Tetragonal HgVSbO4 from first principles

The starting structure is that of LiFeSbO4 (P4322), with Fe replaced by V, and Li replaced by Hg.

VASP relaxed the atoms and the lattice in PBE+U, with PBE PAW potentials (O, V_pv, Sb, Hg), a 520 eV cutoff, Gaussian smearing of 0.05 eV, U = 3.25 eV on V d and 3×3×3 k-points along the computed cell's own vectors. r2SCAN was run once at that geometry, with no U, from the same starting spins. The spins are collinear and spin–orbit coupling is left out, so no moment has an orbital part. An atom's moment is the part within a sphere round it, so the atoms' moments needn't add up to the cell's.

Computing times, on virtual CPUs of a shared server
Method | k-points | Work | Runs | Total CPU time
PBE+U (VASP) | 3×3×3 | 1 cell of 28 atoms, relaxed | 4 | 1.7 h
r2SCAN (VASP) | 3×3×3 | 1 cell of 28 atoms, fixed geometry | 1 | 50 min
A total includes any relaxation, mostly from another method's geometry, and further runs for band edges, spin states, other properties or references, whose cells and meshes can differ.

A machine-learned potential finds that the relaxed structure, once disturbed, distorts and gains about 102 meV per atom or more. The PBE+U formation energy is against the pure elements, each relaxed by the same method but with no U on V. It includes the fitted corrections of Wang et al. (2021) that the Materials Project uses: −0.687 eV for each O and −1.700 eV for each V. In a test on known compounds, such values lay typically 0.05 eV per atom from measured enthalpies, and over 0.18 in one case of ten. It doesn't show whether the crystal is stable against other compounds.

The crystal is tetragonal, P4322 (No. 95), with a = 7.083 Å, c = 9.369 Å. These and the sites are of the conventional cell, and the computed one has 28 atoms.

Element | Site | Position | Spin moment in PBE+U (μB) | Spin moment in r2SCAN (μB)
O | 8d | 0.5406, 0.1909, 0.3076 | 0.00 | 0.00
O | 8d | 0.2037, 0.0605, 0.4905 | 0.00 | 0.00
V | 4c | 0.2229, 0.2229, 0.6250 | 0.00 | 0.00
Sb | 4a | 0, 0.3376, 0 | 0.00 | 0.00
Hg | 4b | 1/2, 0.2767, 0 | 0.00 | 0.00

Net spin moment of the 28-atom cell: PBE+U gives 0.00 μB, r2SCAN gives 0.00 μB
Formation energy: PBE+U gives −1.606 eV/atom
Volume: PBE+U gives 16.79 Å³ per atom

In PBE+U the state given has no atom with a moment of 0.1 μB or more, and a gap at the computed k-points. Its spins started with sizes of 3 μB on V. The crystal was first relaxed from a start with parallel spins, and two other patterns of signs were then tried at that geometry. Both ended with much the same moments as the first. An order that wasn't tried may lie lower. The relaxation kept the symmetry of the atoms and their starting spins. Any distortions of under 0.02 Å were then averaged out.